Relaxed structures: Y2PdGa

Films of Y2PdGa with (110) faces were cut to different thicknesses. Each has the bulk's composition, and bare surfaces. The in-plane lattice was held at the bulk's, and all atoms relaxed.

Y2PdGa (P4/mmm), relaxed in r2SCAN+SOC:
{"group": "P4/mmm", "cell": {"a": 3.53, "c": 7.098}, "sites": [["Ga", "1d", 0.5, 0.5, 0.5], ["Pd", "1c", 0.5, 0.5, 0], ["Y", "2g", 0, 0, 0.2427]]}

The (110) surface of Y2PdGa (P4/mmm), 4.9 Å film, relaxed in r2SCAN:
8
Lattice="7.0976 0 0 0 4.9929 0 0 0 15.4743" pbc="T T F"
Ga 3.549 0 6.378
Y 1.79 2.496 6.46
Y 5.308 2.496 6.46
Pd 0 0 6.851
Pd 0 2.496 8.624
Y 1.79 0 9.014
Y 5.308 0 9.014
Ga 3.549 2.496 9.097

The (110) surface of Y2PdGa (P4/mmm), 4.9 Å film, relaxed in PBEsol:
8
Lattice="6.9805 0 0 0 4.9494 0 0 0 15.4743" pbc="T T F"
Ga 3.49 0 6.458
Y 1.74 2.475 6.461
Y 5.24 2.475 6.461
Pd 0 0 6.85
Pd 0 2.475 8.624
Y 1.74 0 9.013
Y 5.24 0 9.013
Ga 3.49 2.475 9.016

The (110) surface of Y2PdGa (P4/mmm), 4.9 Å film, relaxed in r2SCAN+SOC:
8
Lattice="7.0975 0 0 0 4.9928 0 0 0 15.4743" pbc="T T F"
Ga 3.549 0 6.378
Y 1.79 2.496 6.46
Y 5.308 2.496 6.46
Pd 0 0 6.851
Pd 0 2.496 8.623
Y 1.79 0 9.014
Y 5.308 0 9.014
Ga 3.549 2.496 9.097

The (110) surface of Y2PdGa (P4/mmm), 7.4 Å film, relaxed in r2SCAN:
12
Lattice="7.0976 0 0 0 4.9929 0 0 0 17.9487" pbc="T T F"
Ga 3.549 0 6.382
Y 1.749 2.496 6.452
Y 5.348 2.496 6.452
Pd 0 0 6.743
Y 1.71 0 8.974
Y 5.388 0 8.974
Pd 0 2.496 8.974
Ga 3.549 2.496 8.974
Pd 0 0 11.205
Y 1.749 2.496 11.497
Y 5.348 2.496 11.497
Ga 3.549 0 11.567

The (110) surface of Y2PdGa (P4/mmm), 7.4 Å film, relaxed in PBEsol:
12
Lattice="6.9805 0 0 0 4.9494 0 0 0 17.9487" pbc="T T F"
Ga 3.49 0 6.419
Y 1.717 2.475 6.472
Y 5.264 2.475 6.472
Pd 0 0 6.755
Y 1.689 0 8.974
Y 5.292 0 8.974
Pd 0 2.475 8.974
Ga 3.49 2.475 8.974
Pd 0 0 11.193
Ga 3.49 0 11.53
Y 1.717 2.475 11.477
Y 5.264 2.475 11.477

The (110) surface of Y2PdGa (P4/mmm), 7.4 Å film, relaxed in r2SCAN+SOC:
12
Lattice="7.0975 0 0 0 4.9928 0 0 0 17.9487" pbc="T T F"
Ga 3.549 0 6.382
Y 1.749 2.496 6.452
Y 5.348 2.496 6.452
Pd 0 0 6.744
Y 1.71 0 8.974
Y 5.388 0 8.974
Pd 0 2.496 8.974
Ga 3.549 2.496 8.974
Pd 0 0 11.205
Y 1.749 2.496 11.497
Y 5.348 2.496 11.497
Ga 3.549 0 11.566

The (110) surface of Y2PdGa (P4/mmm), 9.9 Å film, relaxed in r2SCAN:
16
Lattice="7.0976 0 0 0 4.9929 0 0 0 20.423" pbc="T T F"
Ga 3.549 0 6.379
Y 1.766 2.496 6.456
Y 5.332 2.496 6.456
Pd 0 0 6.771
Pd 0 2.496 8.844
Ga 3.549 2.496 8.928
Y 1.72 0 8.984
Y 5.377 0 8.984
Y 1.72 2.496 11.439
Y 5.377 2.496 11.439
Ga 3.549 0 11.495
Pd 0 0 11.579
Pd 0 2.496 13.652
Y 1.766 0 13.967
Y 5.332 0 13.967
Ga 3.549 2.496 14.044

The (110) surface of Y2PdGa (P4/mmm), 9.9 Å film, relaxed in PBEsol:
16
Lattice="6.9805 0 0 0 4.9494 0 0 0 20.423" pbc="T T F"
Ga 3.49 0 6.45
Y 1.722 2.475 6.484
Y 5.259 2.475 6.484
Pd 0 0 6.795
Pd 0 2.475 8.844
Ga 3.49 2.475 8.924
Y 1.695 0 9.003
Y 5.286 0 9.003
Y 1.695 2.475 11.42
Y 5.286 2.475 11.42
Ga 3.49 0 11.499
Pd 0 0 11.579
Pd 0 2.475 13.628
Y 1.722 0 13.939
Y 5.259 0 13.939
Ga 3.49 2.475 13.973

The (110) surface of Y2PdGa (P4/mmm), 9.9 Å film, relaxed in r2SCAN+SOC:
16
Lattice="7.0975 0 0 0 4.9928 0 0 0 20.423" pbc="T T F"
Ga 3.549 0 6.379
Y 1.765 2.496 6.456
Y 5.332 2.496 6.456
Pd 0 0 6.772
Pd 0 2.496 8.844
Ga 3.549 2.496 8.928
Y 1.72 0 8.984
Y 5.377 0 8.984
Y 1.72 2.496 11.439
Y 5.377 2.496 11.439
Ga 3.549 0 11.495
Pd 0 0 11.579
Pd 0 2.496 13.651
Y 1.765 0 13.967
Y 5.332 0 13.967
Ga 3.549 2.496 14.044

The (110) surface of Y2PdGa (P4/mmm), 12.4 Å film, relaxed in r2SCAN:
20
Lattice="7.0976 0 0 0 4.9929 0 0 0 22.8974" pbc="T T F"
Ga 3.549 0 6.372
Y 1.759 2.496 6.433
Y 5.339 2.496 6.433
Pd 0 0 6.755
Pd 0 2.496 8.852
Ga 3.549 2.496 8.931
Y 1.717 0 8.979
Y 5.381 0 8.979
Pd 0 0 11.449
Ga 3.549 0 11.449
Y 1.735 2.496 11.449
Y 5.363 2.496 11.449
Y 1.717 0 13.918
Y 5.381 0 13.918
Pd 0 2.496 14.045
Ga 3.549 2.496 13.966
Pd 0 0 16.142
Ga 3.549 0 16.525
Y 1.759 2.496 16.465
Y 5.339 2.496 16.465

The (110) surface of Y2PdGa (P4/mmm), 12.4 Å film, relaxed in PBEsol:
20
Lattice="6.9805 0 0 0 4.9494 0 0 0 22.8974" pbc="T T F"
Ga 3.49 0 6.449
Y 1.718 2.475 6.467
Y 5.263 2.475 6.467
Pd 0 0 6.788
Pd 0 2.475 8.865
Ga 3.49 2.475 8.938
Y 1.69 0 9.004
Y 5.29 0 9.004
Pd 0 0 11.449
Ga 3.49 0 11.449
Y 1.712 2.475 11.449
Y 5.269 2.475 11.449
Y 1.69 0 13.893
Y 5.29 0 13.893
Pd 0 2.475 14.032
Ga 3.49 2.475 13.96
Pd 0 0 16.109
Ga 3.49 0 16.448
Y 1.718 2.475 16.43
Y 5.263 2.475 16.43

The (110) surface of Y2PdGa (P4/mmm), 12.4 Å film, relaxed in r2SCAN+SOC:
20
Lattice="7.0975 0 0 0 4.9928 0 0 0 22.8974" pbc="T T F"
Ga 3.549 0 6.372
Y 1.758 2.496 6.433
Y 5.339 2.496 6.433
Pd 0 0 6.756
Pd 0 2.496 8.852
Ga 3.549 2.496 8.931
Y 1.717 0 8.979
Y 5.38 0 8.979
Pd 0 0 11.449
Ga 3.549 0 11.449
Y 1.735 2.496 11.449
Y 5.363 2.496 11.449
Y 1.717 0 13.918
Y 5.38 0 13.918
Pd 0 2.496 14.046
Ga 3.549 2.496 13.966
Pd 0 0 16.142
Ga 3.549 0 16.525
Y 1.758 2.496 16.465
Y 5.339 2.496 16.465
